Relaxed structures: SrPd4Si4

Films of SrPd4Si4 were cut with (100) or (101) faces. Each has the bulk's composition, and bare surfaces. Indices refer to the conventional cell of the ordered crystal (I4/m). The in-plane lattice was held at the bulk's, and all atoms relaxed.

SrPd4Si4 (I4/m), relaxed in PBEsol:
{"group": "I4/m", "cell": {"a": 8.305, "c": 4.579}, "sites": [["Pd", "8h", 0.1668, 0.6908, 0.5], ["Si", "8h", 0.1114, 0.6143, 0], ["Sr", "2a", 0, 0, 0]]}

The (100) surface of SrPd4Si4 (I4/m), 8.3 Å film, relaxed in r2SCAN:
18
Lattice="8.3478 0 0 0 4.5986 0 0 0 20.3205" pbc="T T F"
Pd 1.015 2.299 6.496
Pd 7.462 0 6.633
Si 1.513 0 7.021
Si 7.123 2.299 7.188
Sr 4.017 2.299 8.006
Si 7.505 0 9.017
Si 0.907 2.299 8.974
Pd 1.649 0 9.459
Pd 6.908 2.299 9.673
Pd 5.614 0 10.647
Pd 2.525 2.299 10.861
Si 3.267 0 11.347
Si 5.016 2.299 11.303
Sr 0.157 0 12.315
Si 5.399 0 13.132
Si 2.661 2.299 13.299
Pd 5.059 2.299 13.687
Pd 3.159 0 13.825

The (100) surface of SrPd4Si4 (I4/m), 8.3 Å film, relaxed in PBEsol:
18
Lattice="8.305 0 0 0 4.5785 0 0 0 20.3205" pbc="T T F"
Pd 1.008 2.289 6.515
Pd 7.427 0 6.638
Si 1.502 0 7.042
Si 7.066 2.289 7.201
Sr 3.991 2.289 8.041
Si 7.469 0 9.021
Si 0.903 2.289 8.977
Pd 1.654 0 9.464
Pd 6.869 2.289 9.679
Pd 5.588 0 10.641
Pd 2.498 2.289 10.856
Si 3.25 0 11.343
Si 4.989 2.289 11.3
Sr 0.161 0 12.279
Si 5.392 0 13.119
Si 2.65 2.289 13.279
Pd 5.03 2.289 13.683
Pd 3.145 0 13.805

The (101) surface of SrPd4Si4 (I4/m), 8.0 Å film, relaxed in r2SCAN:
18
Lattice="6.3348 0.0004 0 -0.835 6.2795 0 0 0 20.1036" pbc="T T F"
Si 3.377 3.175 6.749
Si 5.182 1.585 6.843
Pd 1.235 1.808 6.809
Pd 3.531 5.641 7.376
Sr 0.457 4.533 7.783
Si 3.049 1.258 8.289
Pd 4.029 3.472 9.112
Pd 0.804 0.942 9.44
Si 4.201 5.923 9.596
Si 5.476 2.247 10.508
Pd 3.374 0.948 10.664
Pd 5.649 4.698 10.992
Si 1.128 0.632 11.815
Sr 2.885 3.636 12.32
Pd -0.188 2.528 12.727
Pd 2.942 0.082 13.295
Si 5.33 0.306 13.261
Si -0.035 4.994 13.355

The (101) surface of SrPd4Si4 (I4/m), 8.0 Å film, relaxed in PBEsol:
18
Lattice="6.3029 -0.0001 0 -0.8313 6.2479 0 0 0 20.1036" pbc="T T F"
Si 3.63 3.171 6.724
Pd 1.538 1.849 6.772
Si 5.482 1.579 7.263
Pd 3.631 5.623 7.387
Sr 0.619 4.492 7.924
Si 3.134 1.24 8.378
Pd 4.018 3.461 9.103
Pd 0.804 1.023 9.314
Si 4.193 5.895 9.622
Si 5.434 2.233 10.482
Pd 3.353 0.857 10.79
Pd 5.61 4.666 11.001
Si 1.022 0.64 11.726
Sr 2.705 3.636 12.18
Pd -0.306 2.505 12.717
Si 4.977 0.301 12.841
Pd 2.618 0.031 13.331
Si -0.305 4.956 13.379
